Relaxed structures: ZrPdAg

In ZrPdAg, one Zr atom in 8 was replaced by Sc, Nb or Hf. All runs used one cell of 24 atoms, in which the atoms and the lattice relaxed.

ZrPdAg (P4/nmm), relaxed in PBEsol:
{"group": "P4/nmm", "origin": 2, "cell": {"a": 3.377, "c": 9.285}, "sites": [["Ag", "2c", 0.25, 0.25, 0.4246], ["Pd", "2c", 0.25, 0.25, 0.7462], ["Zr", "2c", 0.25, 0.25, 0.1063]]}

ZrPdAg (P4/nmm), relaxed in HSE06:
{"group": "P4/nmm", "origin": 2, "cell": {"a": 3.395, "c": 9.554}, "sites": [["Ag", "2c", 0.25, 0.25, 0.4237], ["Pd", "2c", 0.25, 0.25, 0.7482], ["Zr", "2c", 0.25, 0.25, 0.1059]]}

Sc substituting for Zr in ZrPdAg (P4/nmm), 1 in 8, relaxed in r2SCAN:
{"group": "I4mm", "cell": {"a": 6.815, "c": 18.814}, "sites": [["Ag", "2a", 0, 0, 0.2129], ["Ag", "2a", 0, 0, 0.7118], ["Ag", "4b", 0, 0.5, 0.2123], ["Ag", "8c", 0.2486, 0.2486, 0.7873], ["Pd", "2a", 0, 0, 0.372], ["Pd", "2a", 0, 0, 0.8746], ["Pd", "4b", 0, 0.5, 0.3737], ["Pd", "8c", 0.2494, 0.2494, 0.1263], ["Sc", "2a", 0, 0, 0.0563], ["Zr", "2a", 0, 0, 0.5529], ["Zr", "4b", 0, 0.5, 0.053], ["Zr", "8c", 0.2484, 0.2484, 0.4468]]}

Sc substituting for Zr in ZrPdAg (P4/nmm), 1 in 8, relaxed in PBEsol:
{"group": "I4mm", "cell": {"a": 6.757, "c": 18.516}, "sites": [["Ag", "2a", 0, 0, 0.2127], ["Ag", "2a", 0, 0, 0.7118], ["Ag", "4b", 0, 0.5, 0.2121], ["Ag", "8c", 0.249, 0.249, 0.7875], ["Pd", "2a", 0, 0, 0.3722], ["Pd", "2a", 0, 0, 0.8745], ["Pd", "4b", 0, 0.5, 0.3736], ["Pd", "8c", 0.2495, 0.2495, 0.1263], ["Sc", "2a", 0, 0, 0.0562], ["Zr", "2a", 0, 0, 0.5529], ["Zr", "4b", 0, 0.5, 0.0528], ["Zr", "8c", 0.2487, 0.2487, 0.4469]]}

Sc substituting for Zr in ZrPdAg (P4/nmm), 1 in 8, relaxed in HSE06:
{"group": "I4mm", "cell": {"a": 6.803, "c": 19.04}, "sites": [["Ag", "2a", 0, 0, 0.2127], ["Ag", "2a", 0, 0, 0.7107], ["Ag", "4b", 0, 0.5, 0.2116], ["Ag", "8c", 0.248, 0.248, 0.7881], ["Pd", "2a", 0, 0, 0.3728], ["Pd", "2a", 0, 0, 0.8764], ["Pd", "4b", 0, 0.5, 0.3752], ["Pd", "8c", 0.2491, 0.2491, 0.125], ["Sc", "2a", 0, 0, 0.0558], ["Zr", "2a", 0, 0, 0.5527], ["Zr", "4b", 0, 0.5, 0.0528], ["Zr", "8c", 0.2472, 0.2472, 0.4469]]}

Nb substituting for Zr in ZrPdAg (P4/nmm), 1 in 8, relaxed in r2SCAN:
{"group": "I4mm", "cell": {"a": 6.771, "c": 18.891}, "sites": [["Ag", "2a", 0, 0, 0.2117], ["Ag", "2a", 0, 0, 0.7108], ["Ag", "4b", 0, 0.5, 0.2125], ["Ag", "8c", 0.2498, 0.2498, 0.2879], ["Nb", "2a", 0, 0, 0.0493], ["Pd", "2a", 0, 0, 0.3741], ["Pd", "2a", 0, 0, 0.8721], ["Pd", "4b", 0, 0.5, 0.3737], ["Pd", "8c", 0.2446, 0.2446, 0.1258], ["Zr", "2a", 0, 0, 0.5543], ["Zr", "4b", 0, 0.5, 0.054], ["Zr", "8c", 0.2481, 0.2481, 0.9481]]}

Nb substituting for Zr in ZrPdAg (P4/nmm), 1 in 8, relaxed in PBEsol:
{"group": "I4mm", "cell": {"a": 6.719, "c": 18.578}, "sites": [["Ag", "2a", 0, 0, 0.2115], ["Ag", "2a", 0, 0, 0.7109], ["Ag", "4b", 0, 0.5, 0.2123], ["Ag", "8c", 0.2498, 0.2498, 0.288], ["Nb", "2a", 0, 0, 0.0495], ["Pd", "2a", 0, 0, 0.3741], ["Pd", "2a", 0, 0, 0.8722], ["Pd", "4b", 0, 0.5, 0.3736], ["Pd", "8c", 0.2451, 0.2451, 0.1259], ["Zr", "2a", 0, 0, 0.5541], ["Zr", "4b", 0, 0.5, 0.0538], ["Zr", "8c", 0.248, 0.248, 0.9482]]}

Nb substituting for Zr in ZrPdAg (P4/nmm), 1 in 8, relaxed in HSE06:
{"group": "I4mm", "cell": {"a": 6.751, "c": 19.106}, "sites": [["Ag", "2a", 0, 0, 0.2111], ["Ag", "2a", 0, 0, 0.7101], ["Ag", "4b", 0, 0.5, 0.2118], ["Ag", "8c", 0.25, 0.25, 0.2886], ["Nb", "2a", 0, 0, 0.0485], ["Pd", "2a", 0, 0, 0.3753], ["Pd", "2a", 0, 0, 0.8735], ["Pd", "4b", 0, 0.5, 0.3748], ["Pd", "8c", 0.2444, 0.2444, 0.1246], ["Zr", "2a", 0, 0, 0.5541], ["Zr", "4b", 0, 0.5, 0.0537], ["Zr", "8c", 0.248, 0.248, 0.9485]]}

Hf substituting for Zr in ZrPdAg (P4/nmm), 1 in 8, relaxed in r2SCAN:
{"group": "I4mm", "cell": {"a": 6.797, "c": 18.892}, "sites": [["Ag", "2a", 0, 0, 0.2126], ["Ag", "2a", 0, 0, 0.7119], ["Ag", "4b", 0, 0.5, 0.2123], ["Ag", "8c", 0.2498, 0.2498, 0.7876], ["Hf", "2a", 0, 0, 0.0537], ["Pd", "2a", 0, 0, 0.3731], ["Pd", "2a", 0, 0, 0.8729], ["Pd", "4b", 0, 0.5, 0.3732], ["Pd", "8c", 0.248, 0.248, 0.1267], ["Zr", "2a", 0, 0, 0.5536], ["Zr", "4b", 0, 0.5, 0.053], ["Zr", "8c", 0.2496, 0.2496, 0.9471]]}

Hf substituting for Zr in ZrPdAg (P4/nmm), 1 in 8, relaxed in PBEsol:
{"group": "I4mm", "cell": {"a": 6.746, "c": 18.576}, "sites": [["Ag", "2a", 0, 0, 0.2124], ["Ag", "2a", 0, 0, 0.712], ["Ag", "4b", 0, 0.5, 0.2122], ["Ag", "8c", 0.2499, 0.2499, 0.7877], ["Hf", "2a", 0, 0, 0.0537], ["Pd", "2a", 0, 0, 0.3731], ["Pd", "2a", 0, 0, 0.8731], ["Pd", "4b", 0, 0.5, 0.3731], ["Pd", "8c", 0.2487, 0.2487, 0.1267], ["Zr", "2a", 0, 0, 0.5534], ["Zr", "4b", 0, 0.5, 0.0528], ["Zr", "8c", 0.2497, 0.2497, 0.9471]]}

Hf substituting for Zr in ZrPdAg (P4/nmm), 1 in 8, relaxed in HSE06:
{"group": "I4mm", "cell": {"a": 6.783, "c": 19.119}, "sites": [["Ag", "2a", 0, 0, 0.212], ["Ag", "2a", 0, 0, 0.7113], ["Ag", "4b", 0, 0.5, 0.2117], ["Ag", "8c", 0.2498, 0.2498, 0.7882], ["Hf", "2a", 0, 0, 0.053], ["Pd", "2a", 0, 0, 0.3742], ["Pd", "2a", 0, 0, 0.8741], ["Pd", "4b", 0, 0.5, 0.3742], ["Pd", "8c", 0.2486, 0.2486, 0.1257], ["Zr", "2a", 0, 0, 0.5531], ["Zr", "4b", 0, 0.5, 0.0527], ["Zr", "8c", 0.2498, 0.2498, 0.9474]]}
